Relaxed structures: HfTiO4

The crystal structure of HfTiO4 was changed from Pc to I41/a, Cmmm or P21/c. The composition was held, and the atoms and the lattice relaxed within each structure's symmetry.

HfTiO4 (I41/a), unstable to distortion according to a learned potential, relaxed in LDA (VASP):
{"group": "I4_1/a", "origin": 2, "cell": {"a": 4.889, "c": 10.214}, "sites": [["Hf", "4b", 0, 0.25, 0.625], ["O", "16f", 0.189, 0.4836, 0.786], ["Ti", "4a", 0, 0.25, 0.125]]}

HfTiO4 (Cmmm), unstable to distortion according to a learned potential, relaxed in LDA (VASP):
{"group": "Cmmm", "cell": {"a": 6.567, "b": 6.613, "c": 3.066}, "sites": [["Hf", "2b", 0, 0.5, 0], ["O", "4h", 0.2049, 0.5, 0.5], ["O", "4i", 0, 0.1877, 0], ["Ti", "2d", 0, 0, 0.5]]}

HfTiO4 (P21/c), relaxed in LDA (VASP):
{"group": "P2_1/c", "cell": {"a": 5.547, "b": 4.685, "c": 5.564, "beta": 113.21}, "sites": [["Hf", "2a", 0, 0, 0], ["O", "4e", 0.1616, 0.6819, 0.8626], ["O", "4e", 0.3603, 0.2031, 0.1652], ["Ti", "2d", 0.5, 0, 0.5]]}
